Trigonal Zn2C from first principles

Zn2C was modelled from Al2C (P-3m1) by replacing Al by Zn.

Structure relaxed by r2SCAN in our DFT code. Relaxed separately: the hybrid HSE06 (our DFT code).

Computing times, on virtual CPUs of a shared AMD EPYC server
Method | k-points | One run
r2SCAN (our DFT code) | 13×13×8 | 20 s on 1 CPU
r2SCAN (VASP) | 13×13×8 | not given
r2SCAN-L (VASP) | 13×13×8 | not given
r2SCAN (our DFT code, second run) | 13×13×8 | 8.6 s on 1 CPU
HSE06 (our DFT code) | 11×11×7 | 31 s on 2 CPUs
One run is the wall time to compute the 3-atom cell from scratch, at fixed geometry with those k-points, plus any analysis of its bands, orbitals and charges, which differs between methods.

The cell's proportions changed by 24% as it relaxed. A machine-learned potential finds that this structure, once disturbed, distorts and gains at least 279 meV per atom. The formation energy's elemental references include diamond-cubic C. The plasma energy is the unscreened one, from the bands' slopes on the Fermi surface, which was sampled on a fine grid of its own, and not on the k-mesh. It is not the plasmon's energy, which is shifted by transitions between bands. Among metals that have been measured, Drude fits to optical data mostly come within 10% of such values for simple and noble metals. They are up to about 40% lower for transition metals and their compounds, and lower still for strongly correlated ones. The mean over directions is a root mean square. The product ρλ of resistivity and mean free path follows from the Fermi surface alone, which was sampled on a fine grid of its own, and not on the k-mesh. It assumes one mean free path λ for all electrons, and gives neither ρ nor λ by itself. The smaller it is, the less resistivity a thin film's or wire's surfaces add. As a guide to real films it is rough: among metals that have been measured, fits to resistivity against thickness match it for some, and are larger for most, at times tenfold. The mean over directions is a harmonic one. HSE06 tends to make a metal's bands too wide and its moments too large, so a GGA is often nearer to measurement.

data_Zn2C
_symmetry_space_group_name_H-M 'P-3m1'
_symmetry_Int_Tables_number 164
_cell_length_a 3.343
_cell_length_b 3.343
_cell_length_c 3.939
_cell_angle_alpha 90
_cell_angle_beta 90
_cell_angle_gamma 120
loop_
_atom_site_label
_atom_site_fract_x
_atom_site_fract_y
_atom_site_fract_z
C1 0 0 0
Zn1 0.3333 0.6667 0.2268

At 0 K, PBEsol in our DFT code finds it unstable against strain, though LDA in the program VASP finds no imaginary vibration at the zone centre. In r2SCAN it is unstable against its elements.

Formation energy (eV/atom): r2SCAN gives 0.902, HSE06 gives 1.002
Volume per atom (Å³): r2SCAN gives 12.71, HSE06 gives 13.67
Drude plasma energy (mean over directions), in eV: r2SCAN gives 6.51
Resistivity times mean free path, ρλ (mean over directions), in 10⁻¹⁶ Ω m²: r2SCAN gives 10.4

It has no band gap in r2SCAN. It has none in HSE06 either.